Relaxed structures: Si2As3PO14

Biaxial strain was applied to Si2As3PO14 in the (001) plane. Positive strain is tensile. Indices refer to the conventional cell of the ordered crystal (P1). The atoms and the rest of the lattice relaxed, so that the only stress is the imposed one.

Si2As3PO14 (P1), -2% biaxial strain in the (001) plane, relaxed in PBEsol (VASP):
20
Lattice="4.4044 0 0.0018 -0.1236 -0.0957 -7.4886 -1.6109 6.1546 -0.0024" pbc="T T T"
Si 0.473 5.994 -7.464
O 1.167 1.383 -7.397
O 3.406 2.995 -7.418
O 1.472 4.522 -7.425
P 2.697 4.12 -6.599
O -0.683 5.24 -6.39
O 3.04 0.488 -6.11
O 2.318 3.592 -5.216
O 0.234 2.341 -4.945
As 3.508 1.127 -4.638
O 0.47 4.592 -3.928
Si 1.347 3.064 -3.801
O -0.027 0.026 -3.671
O 2.208 1.544 -3.645
As -0.798 4.924 -2.862
O 2.407 3.772 -2.602
O 0.313 2.606 -2.369
O -0.35 5.501 -1.357
O 3.274 0.666 -1.159
As -0.022 1.901 -0.872

Si2As3PO14 (P1), -1% biaxial strain in the (001) plane, relaxed in PBEsol (VASP):
20
Lattice="4.4493 0 0.0008 -0.1231 -0.0979 -7.4357 -1.6273 6.2174 -0.0011" pbc="T T T"
O 3.429 3.028 -7.378
O 1.502 4.587 -7.376
Si 0.478 6.053 -7.409
O 1.164 1.376 -7.334
P 2.729 4.166 -6.56
O -0.682 5.275 -6.346
O 3.067 0.494 -6.061
O 2.337 3.627 -5.182
O 0.237 2.359 -4.905
As 3.549 1.148 -4.597
O 0.472 4.621 -3.896
Si 1.362 3.094 -3.77
O -0.019 0.022 -3.66
O 2.24 1.574 -3.617
As -0.812 4.971 -2.852
O 2.438 3.817 -2.586
O 0.33 2.625 -2.341
O -0.347 5.565 -1.358
O 3.298 0.687 -1.151
As -0.03 1.912 -0.853

Si2As3PO14 (P1), +1% biaxial strain in the (001) plane, relaxed in PBEsol (VASP):
20
Lattice="4.5392 0 -0.0007 -0.1231 -0.1017 -7.336 -1.6602 6.343 0.001" pbc="T T T"
O 3.476 3.092 -7.299
O 1.564 4.72 -7.285
Si 0.488 6.17 -7.309
O 1.158 1.36 -7.22
P 2.793 4.257 -6.487
O -0.678 5.343 -6.266
O 3.114 0.504 -5.962
O 2.375 3.703 -5.12
O 0.245 2.391 -4.83
As 3.632 1.186 -4.516
O 0.469 4.676 -3.839
Si 1.391 3.154 -3.712
O -0.003 0.019 -3.631
O 2.306 1.639 -3.564
As -0.84 5.064 -2.835
O 2.493 3.913 -2.555
O 0.36 2.666 -2.288
O -0.332 5.686 -1.362
O 3.347 0.729 -1.132
As -0.047 1.937 -0.816

Si2As3PO14 (P1), +2% biaxial strain in the (001) plane, relaxed in PBEsol (VASP):
20
Lattice="4.5841 0 -0.0013 -0.1233 -0.1033 -7.2889 -1.6766 6.4058 0.0017" pbc="T T T"
O 3.499 3.122 -7.261
Si 0.493 6.228 -7.262
O 1.153 1.351 -7.166
O 1.598 4.787 -7.244
P 2.825 4.303 -6.454
O -0.675 5.377 -6.23
O 3.135 0.508 -5.913
O 2.392 3.743 -5.091
O 0.25 2.404 -4.795
As 3.673 1.204 -4.478
O 0.465 4.701 -3.815
Si 1.406 3.185 -3.686
O 0.005 0.021 -3.612
O 2.34 1.675 -3.539
As -0.854 5.11 -2.827
O 2.517 3.964 -2.542
O 0.375 2.688 -2.262
O -0.321 5.745 -1.366
O 3.372 0.751 -1.123
As -0.055 1.951 -0.799

Si2As3PO14 (P1), +2% biaxial strain in the (001) plane, other dimensions held, relaxed in PBEsol (VASP):
20
Lattice="4.5841 0 0 -0.1255 -0.1019 -7.3849 -1.6766 6.4058 0" pbc="T T T"
Si 0.491 6.231 -7.358
O 1.143 1.349 -7.267
O 3.496 3.12 -7.347
O 1.598 4.791 -7.334
P 2.821 4.302 -6.537
O -0.675 5.378 -6.327
O 3.13 0.511 -5.985
O 2.385 3.752 -5.169
O 0.25 2.404 -4.844
As 3.673 1.197 -4.544
O 0.46 4.7 -3.856
O -0.002 0.022 -3.653
Si 1.409 3.187 -3.739
O 2.346 1.679 -3.598
As -0.851 5.118 -2.858
O 2.521 3.963 -2.594
O 0.38 2.682 -2.287
O -0.321 5.737 -1.386
O 3.369 0.755 -1.12
As -0.053 1.958 -0.816
